Relaxed structures: HfZrSn2S8

The outermost plane of S on both faces of a (100) film of HfZrSn2S8 was replaced by Se or Te. The film has 36 atoms in its cell. They relaxed, at the in-plane lattice that an earlier step gave it.

A (100) film of HfZrSn2S8, about 12 Å thick, relaxed in PBEsol:
36
Lattice="8.3174 0 0 0 8.0479 0 0 0 24.4556" pbc="T T F"
S 4.159 2.141 6.426
S 0 8.022 6.46
S 2.624 6.213 7.742
S 5.693 6.213 7.742
Sn 4.159 0.138 7.799
Sn 0 1.893 7.892
S 1.537 3.826 8.061
S 6.781 3.826 8.061
Hf 4.159 4.027 8.151
Zr 0 6.04 8.184
S 4.159 1.755 9.615
S 0 0.237 9.659
S 4.159 4.172 10.672
S 0 5.886 10.701
Hf 0 0.035 12.228
Zr 4.159 1.952 12.228
S 1.564 2.196 12.228
S 6.753 2.196 12.228
Sn 0 4.007 12.228
Sn 4.159 6.02 12.228
S 2.585 7.827 12.228
S 5.732 7.827 12.228
S 4.159 4.172 13.784
S 0 5.886 13.755
S 0 0.237 14.797
S 4.159 1.755 14.84
Hf 4.159 4.027 16.304
Zr 0 6.04 16.271
S 1.537 3.826 16.395
S 6.781 3.826 16.395
Sn 0 1.893 16.563
Sn 4.159 0.138 16.657
S 2.624 6.213 16.713
S 5.693 6.213 16.713
S 4.159 2.141 18.03
S 0 8.022 17.996

A (100) film of HfZrSn2S8, about 12 Å thick, with Se for the outermost S, relaxed in PBEsol:
36
Lattice="8.3174 0 0 0 8.0479 0 0 0 24.6036" pbc="T T F"
Se 4.159 2.162 6.334
Se 0 8.021 6.37
S 2.625 6.207 7.839
S 5.692 6.207 7.839
Sn 4.159 0.134 7.86
Sn 0 1.9 7.967
S 1.536 3.824 8.202
S 6.782 3.824 8.202
Hf 4.159 4.078 8.245
Zr 0 5.992 8.282
S 0 0.229 9.718
S 4.159 1.757 9.672
S 4.159 4.168 10.754
S 0 5.89 10.785
Hf 0 0.044 12.302
Zr 4.159 1.941 12.302
S 1.565 2.195 12.302
S 6.752 2.195 12.302
Sn 0 4.005 12.302
Sn 4.159 6.02 12.302
S 2.585 7.827 12.302
S 5.732 7.827 12.302
S 4.159 4.168 13.85
S 0 5.89 13.818
S 0 0.229 14.885
S 4.159 1.757 14.932
Zr 0 5.992 16.322
S 1.536 3.824 16.401
S 6.782 3.824 16.401
Hf 4.159 4.078 16.359
Sn 0 1.9 16.637
Sn 4.159 0.134 16.744
S 2.625 6.207 16.765
S 5.692 6.207 16.765
Se 0 8.021 18.233
Se 4.159 2.162 18.27

A (100) film of HfZrSn2S8, about 12 Å thick, with Te for the outermost S, relaxed in PBEsol:
36
Lattice="8.3174 0 0 0 8.0479 0 0 0 24.6036" pbc="T T F"
Te 4.159 2.192 6.075
Te 0 8.003 6.105
Sn 4.159 0.124 7.852
S 2.624 6.207 7.897
S 5.694 6.207 7.897
Sn 0 1.908 7.959
S 1.539 3.816 8.236
S 6.778 3.816 8.236
Hf 4.159 4.136 8.276
Zr 0 5.931 8.304
S 4.159 1.769 9.644
S 0 0.217 9.69
S 4.159 4.159 10.763
S 0 5.901 10.791
Hf 0 0.06 12.302
Zr 4.159 1.928 12.302
S 1.567 2.191 12.302
S 6.75 2.191 12.302
Sn 0 4.008 12.302
Sn 4.159 6.022 12.302
S 2.583 7.834 12.302
S 5.735 7.834 12.302
S 4.159 4.159 13.841
S 0 5.901 13.813
S 0 0.217 14.914
S 4.159 1.769 14.96
Hf 4.159 4.136 16.327
Zr 0 5.931 16.299
S 1.539 3.816 16.368
S 6.778 3.816 16.368
Sn 0 1.908 16.645
S 2.624 6.207 16.707
S 5.694 6.207 16.707
Sn 4.159 0.124 16.752
Te 4.159 2.192 18.528
Te 0 8.003 18.499
